Computed properties of Ca3BeGe6 (Pm)

Ca3BeGe6 was built from Mg2C3 (Pnnm) by replacing 75% of the Mg by Ca in an ordered pattern, then replacing C by Ge, then replacing Mg by Be.

Method
Structure relaxed by r2SCAN in our DFT code. Relaxed separately: the hybrid HSE06 (our DFT code), PBEsol (our DFT code) and the hybrid HISS (our DFT code).

Computing times, on virtual CPUs of a shared AMD EPYC server
Method | k-points | One run
r2SCAN (our DFT code) | 4×5×8 | 2.5 min on 1 CPU
PBEsol (our DFT code) | 4×5×8 | 88 s on 1 CPU
r2SCAN+SOC (our DFT code) | 4×5×8 | 3.2 min on 2 CPUs
r2SCAN-L (VASP) | 4×5×8 | not given
HSE06 (our DFT code) | 4×5×8 | 1.8 min on 6 CPUs
HISS (our DFT code) | 4×5×8 | 1.9 min on 6 CPUs
One run is the wall time to compute the 10-atom cell from scratch, at fixed geometry with those k-points, plus any analysis of its bands, orbitals and charges, which differs between methods.

An atom moved by 1.7 Å as the cell relaxed, so its bonds may not be those that it was built with. The cell's proportions changed by 28% as it relaxed. A machine-learned potential finds that this structure, once disturbed, distorts and gains at least 87 meV per atom. HSE06 tends to make a metal's bands too wide and its moments too large, so a GGA is often nearer to measurement. HISS tends to make a metal's bands too wide and its moments too large, so a GGA is often nearer to measurement. HISS is a doubly range-separated hybrid on PBE, with exact exchange only at middle range. The density of states is a broadened average over interpolated bands, and can be 20% or more from the value at the Fermi level itself.

Structure
The crystal is monoclinic (Pm). Its primitive cell in fractional coordinates:
a, b, c = 8.446, 6.884, 3.941 Å; α, β, γ = 90°, 90°, 79.78°
Ge 0.9227 0.7156 0
Ge 0.6276 0.4315 0.5
Ge 0.1719 0.8768 0
Ge 0.5931 0.2202 0
Ge 0.9204 0.4963 0.5
Ge 0.3282 0.6268 0.5
Ca 0.2172 0.3268 0
Ca 0.5597 0.7903 0
Ca 0.8864 0.0513 0.5
Be 0.2728 0.9645 0.5

Properties
Property | r2SCAN | HSE06 | PBEsol | HISS
Formation energy (eV/atom) | −0.263 | −0.206 | −0.269 | n/a
Volume per atom (Å³) | 22.55 | 22.61 | 22.05 | 22.50
Density of states at E_F (states/eV per atom) | 0.29 | 0.22 | 0.37 | 0.21

It has no band gap in r2SCAN. It has none in HSE06 or HISS either. The machine-learned potential PET-OMat-S has no result, as it relaxes the crystal to another structure.